Ag2CuIn (I-4m2)

This crystal was derived from Ag2CuAl (I-4m2; itself made from Cu by substitution) by replacing Al by In.

How was it computed?
GPAW relaxed the cell in PBEsol, with GPAW's PBE PAW data sets, plane waves to 550 eV, Gaussian smearing of 0.1 eV. A copy was also relaxed with the machine-learned potential MACE-MPA-0.

Computing times, on virtual CPUs of a shared server
Method | k-points | One run
PBEsol (GPAW) | 12×12×12 | 3.3 min on 2 CPUs
MACE-MPA-0 | n/a | under 1 s on 1 CPU
One run is the wall time to compute the 4-atom cell from scratch, at fixed geometry with those k-points, plus any analysis of its bands, orbitals and charges, which differs between methods.

The density of states is a broadened average over interpolated bands, and can be 20% or more from the value at the Fermi level itself. The Fermi velocity is from interpolated bands, which at times puts it 10 to 20% too low.

Where are the atoms?
Tetragonal, I-4m2 (No. 119), with a = 4.048 Å, c = 8.009 Å
In 2c (0, 1/2, 1/4)
Cu 2b (0, 0, 1/2)
Ag 2a (0, 0, 0), 2d (1/2, 0, 1/4)

What is known of its stability?
At 0 K, MACE-MPA-0 finds no imaginary vibration in a supercell of 32 atoms.

What does the calculation predict?
Property | PBEsol | MACE-MPA-0
Formation energy (eV/atom) | −0.005 | 0.023
Volume per atom (Å³) | 16.40 | 17.47
Bulk modulus (GPa) | n/a | 80
Density of states at E_F (states/eV per atom) | 0.29 | n/a
Mean Fermi velocity (10⁵ m/s) | 12.2 | n/a

It has no band gap in PBEsol.